Relaxed structures: CuNiF4

A uniaxial stress strained CuNiF4 along [100]. Positive strain is tensile. Indices refer to the conventional cell of the ordered crystal (Cmmm). On the tetragonal axes of the simpler crystal in which Ni and Cu aren't told apart, [100] is of the type <110>. The atoms and the rest of the lattice relaxed, so that the only stress is the imposed one.

CuNiF4 (Cmmm), -3% uniaxial strain along [100], spin-polarized, relaxed in PBE (GPAW) (doubtful):
{"group": "Cmmm", "cell": {"a": 6.453, "b": 6.797, "c": 3.159}, "sites": [["Cu", "2c", 0, 0.5, 0.5], ["F", "4g", 0.1983, 0.5, 0], ["F", "4j", 0, 0.1893, 0.5], ["Ni", "2a", 0, 0, 0]]}

CuNiF4 (Cmmm), -1.5% uniaxial strain along [100], spin-polarized, relaxed in PBE (GPAW) (doubtful):
{"group": "Cmmm", "cell": {"a": 6.553, "b": 6.798, "c": 3.136}, "sites": [["Cu", "2c", 0, 0.5, 0.5], ["F", "4g", 0.1995, 0.5, 0], ["F", "4j", 0, 0.1899, 0.5], ["Ni", "2a", 0, 0, 0]]}

CuNiF4 (Cmmm), +1.5% uniaxial strain along [100], spin-polarized, relaxed in PBE (GPAW) (doubtful):
{"group": "Cmmm", "cell": {"a": 6.752, "b": 6.769, "c": 3.098}, "sites": [["Cu", "2c", 0, 0.5, 0.5], ["F", "4g", 0.202, 0.5, 0], ["F", "4j", 0, 0.1918, 0.5], ["Ni", "2a", 0, 0, 0]]}

CuNiF4 (Cmmm), +3% uniaxial strain along [100], spin-polarized, relaxed in PBE (GPAW) (doubtful):
{"group": "Cmmm", "cell": {"a": 6.752, "b": 6.852, "c": 3.081}, "sites": [["Cu", "2c", 0, 0.5, 0.5], ["F", "4h", 0.1928, 0, 0.5], ["F", "4i", 0, 0.2967, 0], ["Ni", "2a", 0, 0, 0]]}

CuNiF4 (Cmmm), +3% uniaxial strain along [100], other dimensions held, spin-polarized, relaxed in PBE (GPAW) (doubtful):
{"group": "Cmmm", "cell": {"a": 6.796, "b": 6.852, "c": 3.114}, "sites": [["Cu", "2c", 0, 0.5, 0.5], ["F", "4h", 0.1911, 0, 0.5], ["F", "4i", 0, 0.2987, 0], ["Ni", "2a", 0, 0, 0]]}
